Hexagonal Ni4ZnGaN2 from first principles

Ni4ZnGaN2 was built from Mn4ZnGaN2 (P-6m2) by replacing Mn by Ni.

Method
The geometry is from r2SCAN (our DFT code, 500 eV cutoff) under symmetry constraints. Values from the hybrid HSE06 (our DFT code), PBEsol (VASP) and the machine-learned potential PET-OMat-S follow a separate relaxation.

Computing times, on virtual CPUs of a shared AMD EPYC server
Method | k-points | One run
r2SCAN (our DFT code) | 16×16×3 | 74 s on 1 CPU
r2SCAN (VASP) | 16×16×3 | not given
PBEsol (VASP) | 16×16×3 | not given
OFR2 (VASP) | 16×16×3 | not given
r2SCAN+rVV10 (our DFT code) | 16×16×3 | 40 s on 1 CPU
HSE06 (our DFT code) | 13×13×3 | 2.1 min on 6 CPUs
PET-OMat-S | n/a | under 1 s on 1 CPU
PBEsol+DMFT (w2dynamics) | 24×24×4 | not given
One run is the wall time to compute the 8-atom cell from scratch, at fixed geometry with those k-points, plus any analysis of its bands, orbitals and charges, which differs between methods. DMFT's k-points and times are for primitive cells, which can have fewer atoms, and one run covers its bands and all the iterations of its loop.

The properties listed below are for a state with no moment on Ni. HSE06 tends to make a metal's bands too wide and its moments too large, so a GGA is often nearer to measurement. The density of states is a broadened average over interpolated bands, and can be 20% or more from the value at the Fermi level itself.

Structure
The crystal is hexagonal (P-6m2). Its primitive cell in POSCAR format:
Ni4ZnGaN2
1.0
2.7973 0 0
-1.3987 2.4226 0
0 0 12.3733
N Ni Zn Ga
2 4 1 1
Direct
0.6667 0.3333 0.2495
0.6667 0.3333 0.7505
0 0 0.3434
0 0 0.6566
0.3333 0.6667 0.164
0.3333 0.6667 0.836
0 0 0
0.3333 0.6667 0.5

Properties
Method | Formation energy (eV/atom) | Volume per atom (Å³) | Bulk modulus (GPa) | Density of states at E_F (states/eV per atom)
r2SCAN | 0.141 | 10.48 | n/a | 0.68
HSE06 | 0.241 | 10.48 | n/a | 0.43
PBEsol | 0.087 | 10.38 | n/a | 0.76
PET-OMat-S | 0.145 | 10.74 | 151 | n/a

It has no band gap in r2SCAN, and the states at the Fermi level are mainly Ni d. It has none in HSE06 either. Dynamical mean-field theory (PBEsol+DMFT in w2dynamics; U = 8.9 eV and J = 0.93 eV on Ni d; a static U of 6 eV on N p) describes the paramagnet at 600 K. Such results depend on U and J, and some true Mott insulators stay metals. The paramagnet is a Fermi liquid. It has a mass enhancement of 1.4 and no large unscreened d moment.

Stability
At 0 K, PET-OMat-S finds no imaginary vibration in a supercell of 32 atoms. In r2SCAN it is unstable against its elements.